Crystal record: Mn6Rh6NiGa2 (Fd-3m)

The starting structure is that of Ni7Zn6Ge2 (Fd-3m), with Zn replaced by Mn, the Ni on one of its sites replaced by Rh, and Ge replaced by Ga.

VASP relaxed the atoms and the lattice in PBE, with PBE PAW potentials (Mn_pv, Ni_pv, Ga_d, Rh_pv), a 520 eV cutoff, Gaussian smearing of 0.1 eV and 4×4×4 k-points along the computed cell's own vectors. The spins are collinear and spin–orbit coupling is left out, so no moment has an orbital part. An atom's moment is the part within a sphere round it, so the atoms' moments needn't add up to the cell's. In a test, such moments on V to Ni lay typically 0.2 to 0.4 μB from measured ordered moments. In a test, a search of spin orders like the one below ended with antiparallel spins for three in four known antiferromagnets, and with parallel ones for seven in eight ferromagnets.

Computing times, on virtual CPUs of a shared Intel Xeon server
Method | k-points | Work | Runs | Total CPU time
PBE (VASP) | 4×4×4 | 1 cell of 30 atoms, relaxed | 4 | 7.5 h
A total includes any relaxation, mostly from another method's geometry, and further runs for band edges, spin states, other properties or references, whose cells and meshes can differ.

The PBE formation energy is against the pure elements, each relaxed by the same method, and has no fitted corrections. In a test on known compounds, such values lay typically 0.05 eV per atom from measured enthalpies, and over 0.18 in one case of ten. It doesn't show whether the crystal is stable against other compounds.

The crystal is cubic, Fd-3m (No. 227, origin choice 1), with a = 11.994 Å. These and the sites are of the conventional cell, and the computed one has 30 atoms.

Element | Site | Position | Spin moment in PBE (μB)
Mn | 32e | 0.1198, 0.1198, 0.3802 | 3.53
Mn | 16c | 0.1250, 0.1250, 0.1250 | 3.48
Ni | 8a | 0, 0, 0 | 0.81
Ga | 16d | 0.1250, 0.1250, 0.6250 | −0.06
Rh | 48f | 0, 0, 0.2462 | 0.34

Net spin moment of the 30-atom cell: PBE gives 48.63 μB
Formation energy: PBE gives −0.228 eV/atom
Volume: PBE gives 14.38 Å³ per atom

In PBE the state given has parallel spins, and no gap or one of under 0.1 eV. Its spins started with sizes of 4 μB on Mn and 1.5 μB on Ni. The crystal was first relaxed from a start with parallel spins, and two other patterns of signs were then tried at that geometry. The first state is the one given. The nearest other had antiparallel spins that don't cancel, with a net moment of 42.04 μB for this cell, and lay within 1 meV per atom of Mn or Ni of it, above or below. So small a difference leaves the true order open. The relaxation kept the symmetry of the atoms and their starting spins. Any distortions of under 0.02 Å were then averaged out.